Hg2Ge2TeSe (P21/m)

Hg2Ge2TeSe was built from HgGeS (P21/m) by making a 1 + 1 superlattice of S and Se (100) planes (on the ordered crystal's own axes), then rearranging the Se and S atoms into a pattern of space group P21/m, then replacing S by Te.

Method
We optimised the atoms and lattice with plane-wave PBEsol in VASP, keeping the symmetry.

Computing times, on virtual CPUs of a shared Intel Xeon server
Method | k-points | One run
PBEsol (VASP) | 4×5×4 | not given
r2SCAN (VASP) | 4×5×4 | not given
TASK (GPAW) | 4×5×4 | 7.5 min on 8 CPUs
HSE06 (VASP) | 2×3×2 | not given
One run is the wall time to compute the 12-atom cell from scratch, at fixed geometry with those k-points, plus any analysis of its bands, orbitals and charges, which differs between methods.

The cell's proportions changed by 31% as it relaxed. A machine-learned potential finds that this structure, once disturbed, distorts and gains at least 11 meV per atom. Optical values are for the mean permittivity over polarisations, from direct transitions, broadened by 0.1 eV or more, and lack excitons, local fields and phonons. They have a k-mesh of their own (6×8×6), which can leave them a few per cent off. Free electrons have Gaussian fillings of 0.2 eV here, and an assumed damping of 0.1 eV. In tests on known metals, the reflectance of orange or red light was typically 5 points off, but up to 30 in coloured ones such as copper and gold. In tests on known crystals, the index and extinction at 193 nm were typically 0.1 off, and at times 0.6.

Structure
The crystal is monoclinic (P21/m). Its primitive cell in POSCAR format:
Hg2Ge2TeSe
1.0
6.566 0 1.2101
0 -5.8013 0
-1.0278 0 -8.023
Se Te Ge Hg
2 2 4 4
Direct
0.8509 0.75 0.0941
0.1392 0.25 0.4059
0.829 0.75 0.5837
0.1611 0.25 0.9163
0.8676 0.25 0.1031
0.8574 0.25 0.5749
0.1225 0.75 0.3969
0.1328 0.75 0.9251
0.4623 0.75 0.2422
0.4474 0.75 0.7461
0.5279 0.25 0.2578
0.5427 0.25 0.7539

Properties
Property | PBEsol
Formation energy (eV/atom) | −0.066
Volume per atom (Å³) | 24.87
Reflectance at 589 nm (%) | 67.3
Refractive index at 589 nm | 3.39
Extinction coefficient at 193 nm | 1.69

It has no band gap in PBEsol. The machine-learned potential MACE-MPA-0 has no result, as it relaxes the crystal to another structure.